Relaxed structures: BiInSb2Te6

In a sheet of BiInSb2Te6, every Bi atom was replaced by Sc or Ga. Each began in the structure of BiInSb2Te6, and the atoms and the in-plane lattice relaxed within its symmetry.

A sheet of BiInSb2Te6, relaxed in LDA (CP2K):
10
Lattice="7.3363 0 0 0 4.2522 0 0 0 20.3468" pbc="T T F"
Te 1.159 2.126 6.526
Te 4.995 0 6.643
Bi 2.457 0 8.188
In 6.135 2.126 8.219
Te 7.255 0 10.159
Te 3.734 2.126 10.22
Sb 1.212 2.126 12.108
Sb 4.886 0 12.173
Te 2.388 0 13.81
Te 6.128 2.126 13.852

A sheet of ScInSb2Te6, relaxed in PBEsol (VASP):
10
Lattice="7.3341 0 0 0 4.1838 0 0 0 20.2443" pbc="T T F"
Te 1.579 2.092 6.571
Te 4.808 0 6.749
In 6.4 2.092 7.804
Sc 2.404 0 8.369
Te 7.244 0 9.989
Te 3.561 2.092 10.12
Sb 1.176 2.092 11.961
Sb 4.811 0 12.186
Te 2.315 0 13.73
Te 6.04 2.092 13.817

A sheet of ScInSb2Te6, relaxed in LDA (CP2K):
10
Lattice="7.3027 0 0 0 4.1617 0 0 0 20.2443" pbc="T T F"
Te 1.542 2.081 6.605
Te 4.781 0 6.755
In 6.344 2.081 7.841
Sc 2.397 0 8.362
Te 7.226 0 9.977
Te 3.546 2.081 10.098
Sb 1.183 2.081 11.955
Sb 4.802 0 12.171
Te 2.321 0 13.724
Te 6.022 2.081 13.804

A sheet of GaInSb2Te6, unstable to distortion according to a learned potential, relaxed in PBEsol (VASP):
10
Lattice="7.3156 0 0 0 4.1389 0 0 0 20.1689" pbc="T T F"
Te 5.013 0 6.591
Te 1.465 2.069 6.722
Ga 2.742 0 7.977
In 6.266 2.069 8.14
Te 3.467 2.069 9.954
Te 7.183 0 10.093
Sb 4.766 0 11.92
Sb 1.129 2.069 12.07
Te 5.908 2.069 13.677
Te 2.299 0 13.77

A sheet of GaInSb2Te6, unstable to distortion according to a learned potential, relaxed in LDA (CP2K):
10
Lattice="7.2732 0 0 0 4.1243 0 0 0 20.1689" pbc="T T F"
Te 4.969 0 6.605
Te 1.422 2.062 6.737
Ga 2.7 0 7.974
In 6.193 2.062 8.162
Te 3.465 2.062 9.942
Te 7.158 0 10.083
Sb 4.76 0 11.91
Sb 1.139 2.062 12.066
Te 5.894 2.062 13.671
Te 2.303 0 13.765
